Relaxed structures: WCrO6

Hydrostatic pressure was applied to WCrO6. The atoms and the lattice relaxed at each pressure.

WCrO6 (P4/mmm), at 3 GPa, relaxed in PBEsol (VASP):
{"group": "P4/mmm", "cell": {"a": 3.71, "c": 7.339}, "sites": [["Cr", "1a", 0, 0, 0], ["O", "2e", 0, 0.5, 0.5], ["O", "2f", 0, 0.5, 0], ["O", "2g", 0, 0, 0.242], ["W", "1b", 0, 0, 0.5]]}

WCrO6 (P4/mmm), at 6 GPa, relaxed in PBEsol (VASP):
{"group": "P4/mmm", "cell": {"a": 3.695, "c": 7.309}, "sites": [["Cr", "1a", 0, 0, 0], ["O", "2e", 0, 0.5, 0.5], ["O", "2f", 0, 0.5, 0], ["O", "2g", 0, 0, 0.2418], ["W", "1b", 0, 0, 0.5]]}

WCrO6 (P4/mmm), at 12 GPa, relaxed in PBEsol (VASP):
{"group": "P4/mmm", "cell": {"a": 3.667, "c": 7.253}, "sites": [["Cr", "1a", 0, 0, 0], ["O", "2e", 0, 0.5, 0.5], ["O", "2f", 0, 0.5, 0], ["O", "2g", 0, 0, 0.2416], ["W", "1b", 0, 0, 0.5]]}
